Tetragonal Ti4Co2Al3Ga3 from first principles

Ti4Co2Al3Ga3 was built from Mn2CoAl3 (P4/mmm) by replacing Mn by Ti, then replacing 50% of the Al by Ga in an ordered pattern.

Structure relaxed by r2SCAN in our DFT code. Relaxed separately: the hybrid HSE06 (our DFT code), PBEsol (our DFT code) and the machine-learned potential PET-OMat-S.

Computing times, on virtual CPUs of a shared AMD EPYC server
Method | k-points | One run
r2SCAN (our DFT code) | 8×8×8 | 1.7 min on 2 CPUs
PBEsol (our DFT code) | 8×8×8 | 1.7 min on 1 CPU
r2SCAN+SOC (VASP) | 8×8×8 | not given
r2SCAN+rVV10 (our DFT code) | 8×8×8 | 66 s on 2 CPUs
HSE06 (our DFT code) | 8×8×8 | 1.9 min on 16 CPUs
PET-OMat-S | n/a | under 1 s on 1 CPU
PBEsol+DMFT (w2dynamics) | 10×10×10 | not given
One run is the wall time to compute the 12-atom cell from scratch, at fixed geometry with those k-points, plus any analysis of its bands, orbitals and charges, which differs between methods. DMFT's k-points and times are for primitive cells, which can have fewer atoms, and one run covers its bands and all the iterations of its loop.

r2SCAN tends to overstate a metal's moments. HSE06 tends to make a metal's bands too wide and its moments too large, so a GGA is often nearer to measurement. The density of states is a broadened average over interpolated bands, and can be 20% or more from the value at the Fermi level itself. The spins were started parallel, and another order may lie lower.

The crystal is tetragonal (I4/mmm). Its primitive cell in POSCAR format:
Ti4Co2Al3Ga3
1.0
-2.8298 2.8298 0
-2.8298 -2.8298 0
2.8298 0 10.7262
Ga Al Ti Co
3 3 4 2
Direct
0.25 0.75 0.5
0.5676 0.0676 0.1352
0.9324 0.4324 0.8648
0.75 0.25 0.5
0.0642 0.5642 0.1283
0.4358 0.9358 0.8717
0.1568 0.1568 0.3135
0.6568 0.6568 0.3135
0.3432 0.3432 0.6865
0.8432 0.8432 0.6865
0 0 0
0.5 0.5 0

Property | r2SCAN | HSE06 | PBEsol | PET-OMat-S
Formation energy (eV/atom) | −0.452 | n/a | −0.469 | −0.436
Spin moment per atom (μB) | 0.11 | 0.17 | 0.06 | n/a
Volume per atom (Å³) | 14.32 | n/a | 14.05 | 14.59
Bulk modulus (GPa) | n/a | n/a | 140 | 126
Density of states within 0.4 eV of E_F (states/eV per atom) | 0.62 | 0.47 | 0.74 | n/a
Shear modulus (GPa) | n/a | n/a | 82 | 73
Debye temperature from elasticity (K) | n/a | n/a | 512 | 486

It has no band gap in r2SCAN. It has none in HSE06 either. Dynamical mean-field theory (PBEsol+DMFT in w2dynamics; U = 7.3 eV and J = 0.88 eV on Co d; U = 3.7 eV and J = 0.57 eV on Ti d) describes the paramagnet at 600 K. Such results depend on U and J. The paramagnet is a Fermi liquid. It has a mass enhancement of 1.4 and no large unscreened d moment.

At 0 K, r2SCAN finds no imaginary vibration at the zone centre. Its r2SCAN energy of mixing from Ti2CoAl3 and Ti2CoGa3 in the P4/mmm structure is −7 meV/atom.